Relaxed structures: MgLa2GeO6

One point defect at a time was put into MgLa2GeO6: O vacancy; La vacancy; Mg-on-La antisite. The perfect cell has 30 atoms. Its lattice was held, and the atoms relaxed.

A neutral O vacancy in MgLa2GeO6 (R-3), 30-atom cell, relaxed in r2SCAN (VASP):
29
Lattice="-2.7596 4.7798 0 2.7596 4.7798 0 0 0 -13.3264" pbc="T T T"
O 0.361 4.836 -13.323
O 1.22 7.391 -13.255
Ge -0.028 6.357 -12.251
O -1.288 5.324 -11.245
O -0.422 7.886 -11.221
O 1.356 5.867 -11.073
La -0.089 3.157 -11.048
Mg 2.646 4.705 -10.029
O -1.587 3.611 -8.924
O 1.029 4.065 -8.902
La -0.111 6.307 -8.925
O 0.249 1.502 -8.831
Ge -0.117 3.095 -7.684
La -2.73 4.774 -6.766
O -0.234 4.901 -6.77
O -1.11 7.52 -6.692
Mg 0.04 6.421 -5.518
O 1.499 5.363 -4.635
La 0.123 3.254 -4.482
O 0.492 8.11 -4.487
O -1.41 5.895 -4.287
Ge -2.693 4.837 -3.379
O 1.525 3.792 -2.442
O -0.356 1.561 -2.31
O -1.353 4.307 -2.172
La 0.009 6.401 -2.196
Mg 0.001 3.194 -1.138
O -1.405 6.841 -0.133
La -2.747 4.774 -0.016

A neutral O vacancy in MgLa2GeO6 (R-3), 30-atom cell, relaxed in PBEsol (VASP):
29
Lattice="-2.7551 4.7719 0 2.7551 4.7719 0 0 0 -13.2554" pbc="T T T"
O 1.218 7.4 -13.171
Ge -0.031 6.345 -12.185
O -1.292 5.291 -11.191
O -0.457 7.868 -11.16
La -0.104 3.149 -10.98
O 1.345 5.873 -10.991
Mg 2.63 4.69 -9.976
O -1.602 3.581 -8.882
O 1.007 4.066 -8.856
La -0.119 6.289 -8.876
O 0.259 1.489 -8.78
Ge -0.127 3.08 -7.637
La -2.716 4.761 -6.731
O -0.264 4.894 -6.732
O -1.11 7.519 -6.649
Mg 0.062 6.42 -5.496
O 1.514 5.34 -4.638
La 0.146 3.253 -4.465
O 0.531 8.109 -4.476
O -1.389 5.915 -4.246
Ge -2.677 4.835 -3.364
O 1.527 3.771 -2.442
O -0.377 1.561 -2.298
La 0.006 6.392 -2.179
O -1.348 4.318 -2.141
Mg 0.004 3.19 -1.132
O -1.404 6.811 -0.15
La -2.736 4.766 -0.019
O 0.387 4.831 -0.002

A neutral La vacancy in MgLa2GeO6 (R-3), 30-atom cell, spin-polarized, relaxed in r2SCAN (VASP):
29
Lattice="-2.7596 4.7798 0 2.7596 4.7798 0 0 0 -13.3264" pbc="T T T"
O 0.175 4.862 -13.3
O -1.397 6.977 -13.3
O 1.221 7.281 -13.3
Ge 0 6.373 -12.161
La 0 3.187 -11.136
O -1.119 5.353 -11.104
O 1.443 5.914 -11.104
O -0.324 7.852 -11.104
Mg 0 0 -10.105
O 0.309 1.658 -8.899
O -1.478 3.683 -8.899
O 1.169 4.219 -8.899
La 0 6.373 -8.871
Ge 0 3.187 -7.818
La 0 0 -6.667
O -1.172 2.153 -6.743
O 1.481 2.688 -6.743
O -0.309 4.719 -6.743
Mg 0 6.373 -5.573
La 0 3.187 -4.464
O 1.292 5.273 -4.462
O -1.599 5.804 -4.462
O 0.307 8.042 -4.462
Ge 0 0 -3.313
O -0.32 1.588 -2.373
O 1.544 3.709 -2.373
O -1.224 4.263 -2.373
La 0 6.373 -2.219
Mg 0 3.187 -1.168

A neutral La vacancy in MgLa2GeO6 (R-3), 30-atom cell, spin-polarized, relaxed in PBEsol (VASP):
29
Lattice="-2.7551 4.7719 0 2.7551 4.7719 0 0 0 -13.2554" pbc="T T T"
O 0.167 4.847 -13.23
O -1.396 6.976 -13.23
O 1.229 7.265 -13.23
Ge 0 6.363 -12.127
La 0 3.181 -11.155
O -1.089 5.334 -10.999
O 1.435 5.934 -10.999
O -0.347 7.82 -10.999
Mg 0 0 -10.058
La 0 6.363 -8.873
O 0.324 1.647 -8.833
O -1.491 3.668 -8.833
O 1.167 4.229 -8.833
Ge 0 3.181 -7.776
O -1.159 2.133 -6.697
O 1.487 2.702 -6.697
O -0.328 4.709 -6.697
La 0 0 -6.648
Mg 0 6.363 -5.544
O 1.285 5.24 -4.461
O -1.615 5.811 -4.461
O 0.33 8.037 -4.461
La 0 3.181 -4.437
Ge 0 0 -3.308
O -0.343 1.595 -2.39
O 1.545 3.677 -2.39
O -1.202 4.271 -2.39
La 0 6.363 -2.109
Mg 0 3.181 -1.133

A neutral Mg-on-La antisite in MgLa2GeO6 (R-3), 30-atom cell, spin-polarized, relaxed in r2SCAN (VASP):
30
Lattice="-2.7596 4.7798 0 2.7596 4.7798 0 0 0 -13.3264" pbc="T T T"
O 0.653 4.899 -13.317
O -1.603 6.544 -13.317
O 0.95 7.676 -13.317
Ge 0 6.373 -12.28
La 0 3.187 -11.178
O -1.053 5.296 -11.093
O 1.459 6 -11.093
O -0.406 7.823 -11.093
Mg 0 0 -10.112
La 0 6.373 -8.96
O 0.309 1.651 -8.876
O -1.484 3.687 -8.876
O 1.176 4.222 -8.876
Ge 0 3.187 -7.803
La 0 0 -6.721
O -1.158 2.15 -6.709
O 1.477 2.702 -6.709
O -0.319 4.707 -6.709
Mg 0 6.373 -5.571
La 0 3.187 -4.458
O 1.275 5.259 -4.422
O -1.602 5.826 -4.422
O 0.327 8.035 -4.422
Ge 0 0 -3.358
O -0.338 1.517 -2.244
O 1.615 3.728 -2.244
O -1.277 4.315 -2.244
La 0 6.373 -2.175
Mg 0 3.187 -1.064
Mg 0 0 -0.513

A neutral Mg-on-La antisite in MgLa2GeO6 (R-3), 30-atom cell, spin-polarized, relaxed in PBEsol (VASP):
30
Lattice="-2.7551 4.7719 0 2.7551 4.7719 0 0 0 -13.2554" pbc="T T T"
O 0.657 4.89 -13.253
O -1.604 6.53 -13.253
O 0.947 7.668 -13.253
Ge 0 6.363 -12.215
La 0 3.181 -11.104
O -1.039 5.275 -11.023
O 1.462 6.007 -11.023
O -0.423 7.806 -11.023
Mg 0 0 -10.062
La 0 6.363 -8.918
O 0.326 1.647 -8.832
O -1.492 3.666 -8.832
O 1.166 4.231 -8.832
Ge 0 3.181 -7.76
La 0 0 -6.682
O -1.145 2.129 -6.671
O 1.484 2.716 -6.671
O -0.339 4.699 -6.671
Mg 0 6.363 -5.544
La 0 3.181 -4.431
O 1.265 5.235 -4.409
O -1.609 5.831 -4.409
O 0.344 8.022 -4.409
Ge 0 0 -3.343
O -0.353 1.522 -2.242
O 1.614 3.705 -2.242
O -1.26 4.317 -2.242
La 0 6.363 -2.159
Mg 0 3.181 -1.052
Mg 0 0 -0.481
